Relaxed structures: La2NiZnSb4

Biaxial strain was applied to La2NiZnSb4 in the (110) plane. Positive strain is tensile. The atoms and the rest of the lattice relaxed, so that the only stress is the imposed one.

La2NiZnSb4 (P-4m2), -0.8% biaxial strain in the (110) plane, relaxed in PBEsol (VASP):
{"group": "C222", "cell": {"a": 6.059, "b": 6.147, "c": 10.242}, "sites": [["La", "4k", 0.25, 0.25, 0.7501], ["Ni", "2a", 0, 0, 0], ["Sb", "2c", 0, 0.5, 0.5], ["Sb", "2d", 0, 0, 0.5], ["Sb", "4k", 0.25, 0.25, 0.1508], ["Zn", "2b", 0, 0.5, 0]]}

La2NiZnSb4 (P-4m2), -1.6% biaxial strain in the (110) plane, relaxed in PBEsol (VASP):
{"group": "C222", "cell": {"a": 6.01, "b": 6.185, "c": 10.16}, "sites": [["La", "4k", 0.25, 0.25, 0.7504], ["Ni", "2a", 0, 0, 0], ["Sb", "2c", 0, 0.5, 0.5], ["Sb", "2d", 0, 0, 0.5], ["Sb", "4k", 0.25, 0.25, 0.1514], ["Zn", "2b", 0, 0.5, 0]]}

La2NiZnSb4 (P-4m2), -2.4% biaxial strain in the (110) plane, relaxed in PBEsol (VASP):
{"group": "C222", "cell": {"a": 5.962, "b": 6.225, "c": 10.077}, "sites": [["La", "4k", 0.25, 0.25, 0.7507], ["Ni", "2a", 0, 0, 0], ["Sb", "2c", 0, 0.5, 0.5], ["Sb", "2d", 0, 0, 0.5], ["Sb", "4k", 0.25, 0.25, 0.1518], ["Zn", "2b", 0, 0.5, 0]]}

La2NiZnSb4 (P-4m2), -2.4% biaxial strain in the (110) plane, other dimensions held, relaxed in PBEsol (VASP):
{"group": "C222", "cell": {"a": 5.962, "b": 6.108, "c": 10.077}, "sites": [["La", "4k", 0.25, 0.25, 0.7501], ["Ni", "2a", 0, 0, 0], ["Sb", "2c", 0, 0.5, 0.5], ["Sb", "2d", 0, 0, 0.5], ["Sb", "4k", 0.25, 0.25, 0.153], ["Zn", "2b", 0, 0.5, 0]]}
